Relaxed structures: Ti3Co5Al2

Films of Ti3Co5Al2 were cut with (110) or (101) faces. Each has the bulk's composition, and bare surfaces. Indices refer to the conventional cell of the ordered crystal (P4/mmm). On the cubic axes of the simpler crystal in which Al and Ti aren't told apart, (110) is of the type {110} and (101) is of the type {510}. The in-plane lattice was held at the bulk's, and all atoms relaxed.

The (110) surface of Ti3Co5Al2 (P4/mmm), 8.2 Å film, spin-polarized, relaxed in PBEsol:
40
Lattice="14.3746 0 0 0 4.1185 0 0 0 19.1776" pbc="T T F"
Ti 1.507 2.059 6.395
Al 4.34 2.059 6.415
Ti 7.187 2.059 6.409
Al 10.034 2.059 6.415
Ti 12.868 2.059 6.395
Co 0 0 6.683
Co 2.925 0 6.705
Co 5.73 0 6.696
Co 8.644 0 6.696
Co 11.45 0 6.705
Ti 1.482 0 8.53
Ti 7.187 0 8.53
Ti 12.893 0 8.53
Co 0 2.059 8.502
Co 2.854 2.059 8.534
Co 5.782 2.059 8.53
Co 8.593 2.059 8.53
Co 11.521 2.059 8.534
Al 4.337 0 8.63
Al 10.038 0 8.63
Al 4.337 2.059 10.548
Al 10.038 2.059 10.548
Co 2.854 0 10.644
Co 5.782 0 10.648
Co 8.593 0 10.648
Co 11.521 0 10.644
Ti 1.482 2.059 10.648
Ti 7.187 2.059 10.647
Ti 12.893 2.059 10.648
Co 0 0 10.675
Co 0 2.059 12.495
Co 2.925 2.059 12.473
Co 5.73 2.059 12.482
Co 8.644 2.059 12.482
Co 11.45 2.059 12.473
Ti 1.507 0 12.783
Al 4.34 0 12.762
Ti 7.187 0 12.769
Al 10.034 0 12.762
Ti 12.868 0 12.783

The (101) surface of Ti3Co5Al2 (P4/mmm), 11.4 Å film, spin-polarized, relaxed in PBEsol:
40
Lattice="14.6666 0 0 0 2.9122 0 0 0 23.862" pbc="T T F"
Ti 1.255 0 6.61
Co 8.745 1.456 6.776
Al 4.16 0 7.205
Co 11.506 1.456 7.269
Ti 7.115 0 7.498
Co 14.577 1.456 7.779
Co 2.496 1.456 8.231
Al 9.85 0 8.3
Ti 12.651 0 8.605
Co 5.343 1.456 8.775
Co 8.077 1.456 9.36
Ti 0.886 0 9.469
Al 3.673 0 9.971
Co 10.976 1.456 9.965
Ti 6.447 0 10.465
Co 13.807 1.456 10.533
Al 9.234 0 11.036
Co 1.994 1.456 11.146
Ti 12.059 0 11.565
Co 4.799 1.456 11.677
Co 7.555 1.456 12.185
Ti 0.295 0 12.297
Co 10.36 1.456 12.716
Al 3.12 0 12.826
Co 13.214 1.456 13.329
Ti 5.907 0 13.397
Al 8.681 0 13.891
Co 1.378 1.456 13.897
Ti 11.468 0 14.393
Co 4.276 1.456 14.502
Co 7.011 1.456 15.087
Ti 14.37 0 15.257
Al 2.504 0 15.562
Co 9.858 1.456 15.631
Co 12.444 1.456 16.083
Ti 5.239 0 16.364
Co 0.848 1.456 16.593
Al 8.194 0 16.657
Co 3.609 1.456 17.086
Ti 11.099 0 17.252

The (101) surface of Ti3Co5Al2 (P4/mmm), 11.4 Å film, spin-polarized, relaxed in r2SCAN (doubtful):
40
Lattice="14.8816 0 0 0 2.9348 0 0 0 23.862" pbc="T T F"
Ti 1.267 0 6.54
Co 8.959 1.467 6.643
Al 4.253 0 7.212
Co 11.581 1.467 7.175
Ti 7.282 0 7.534
Co 14.69 1.467 7.699
Co 2.508 1.467 8.121
Al 9.979 0 8.313
Ti 12.784 0 8.627
Co 5.488 1.467 8.723
Ti 0.871 0 9.397
Co 8.237 1.467 9.364
Al 3.732 0 9.92
Co 11.12 1.467 9.976
Ti 6.556 0 10.476
Co 13.978 1.467 10.499
Al 9.379 0 11.093
Co 2.02 1.467 11.072
Ti 12.229 0 11.609
Co 4.874 1.467 11.647
Co 7.662 1.467 12.215
Ti 0.306 0 12.253
Al 3.156 0 12.769
Co 10.515 1.467 12.79
Ti 5.979 0 13.386
Co 13.439 1.467 13.363
Al 8.803 0 13.942
Co 1.415 1.467 13.886
Ti 11.664 0 14.465
Co 4.298 1.467 14.498
Co 7.047 1.467 15.139
Ti 14.632 0 15.235
Al 2.556 0 15.549
Co 10.027 1.467 15.741
Co 12.727 1.467 16.163
Ti 5.253 0 16.328
Al 8.282 0 16.65
Co 0.954 1.467 16.687
Co 3.577 1.467 17.219
Ti 11.268 0 17.322
